Computed properties of Sc3Ru2Fe (Cmmm)

This crystal was derived from Sc3Ru2Co (Cmmm) by replacing Co by Fe.

Structure relaxed by PBEsol in a DFT program. Also run on that structure: the hybrid HSE06. Relaxed separately: the machine-learned potential PET-OMat-S and r2SCAN.

Computing times, on virtual CPUs of a shared AMD EPYC server
Method | k-points | One run
PBEsol | 10×10×13 | 1.9 min on 1 CPU
r2SCAN | 10×10×13 | 70 s on 2 CPUs
HSE06 | 10×10×12 | 82 s on 16 CPUs
HISS | 10×10×12 | 98 s on 16 CPUs
PET-OMat-S | n/a | under 1 s on 1 CPU
PBEsol+DMFT (w2dynamics) | 12×8×8 | not given
One run is the wall time to compute the 6-atom cell from scratch, at fixed geometry with those k-points, plus any analysis of its bands, orbitals and charges, which differs between methods. DMFT's k-points and times are for primitive cells, which can have fewer atoms, and one run covers its bands and all the iterations of its loop.

A machine-learned potential finds that this structure, once disturbed, distorts and gains at least 14 meV per atom. HSE06 tends to make a metal's bands too wide and its moments too large, so a GGA is often nearer to measurement. The density of states is a broadened average over interpolated bands, and can be 20% or more from the value at the Fermi level itself. Bulk Sc3Ru2Fe (Sc3Ru2Fe) was computed with parallel spins. At its relaxed geometry under PBEsol, the lower of two antiparallel starts ends within 15 meV per magnetic atom, so the true order is left open.

Orthorhombic, Cmmm (No. 65), with a = 4.449 Å, b = 13.391 Å, c = 3.169 Å
Sc 2a (0, 0, 0), 4i (0, 0.3316, 0)
Fe 2c (0, 1/2, 1/2)
Ru 4j (0, 0.1638, 1/2)

At 0 K, PET-OMat-S finds a vibration that is very soft or unstable.

Property | PBEsol | HSE06 | PET-OMat-S | r2SCAN
Formation energy (eV/atom) | −0.347 | n/a | −0.343 | −0.401
Spin moment per atom (μB) | 0.27 | 0.35 | n/a | 0.35
Volume per atom (Å³) | 15.73 | n/a | 16.45 | 16.59
Bulk modulus (GPa) | n/a | n/a | 98 | n/a
Density of states within 0.4 eV of E_F (states/eV per atom) | 1.02 | 0.37 | n/a | 0.63

It has no band gap in PBEsol. It has none in HSE06 or HISS either. Dynamical mean-field theory (PBEsol+DMFT in w2dynamics; U = 6.6 eV and J = 0.82 eV on Fe d; U = 4.7 eV and J = 0.62 eV on Ru d) describes the paramagnet at 600 K. Such results depend on U and J. The paramagnet is a metal whose quasiparticles are damped, so its mass enhancement is rough. It has a mass enhancement of 2.1 and unscreened d moments of up to 1.4 μB.